Relaxed structures: In2HfZrSi2

In In2HfZrSi2, every Zr atom was replaced by Ti, Mn, Nb or Ta. Each began in the structure of In2HfZrSi2, and the atoms and the lattice relaxed within its symmetry.

In2HfTaSi2 (P-3m1), held on the lattice of In2HfZrSi2, relaxed in PBE (VASP):
{"group": "P-3m1", "cell": {"a": 4.817, "c": 5.819}, "sites": [["Hf", "1a", 0, 0, 0], ["In", "2d", "1/3", "2/3", 0.2482], ["Si", "2d", "1/3", "2/3", 0.722], ["Ta", "1b", 0, 0, 0.5]]}
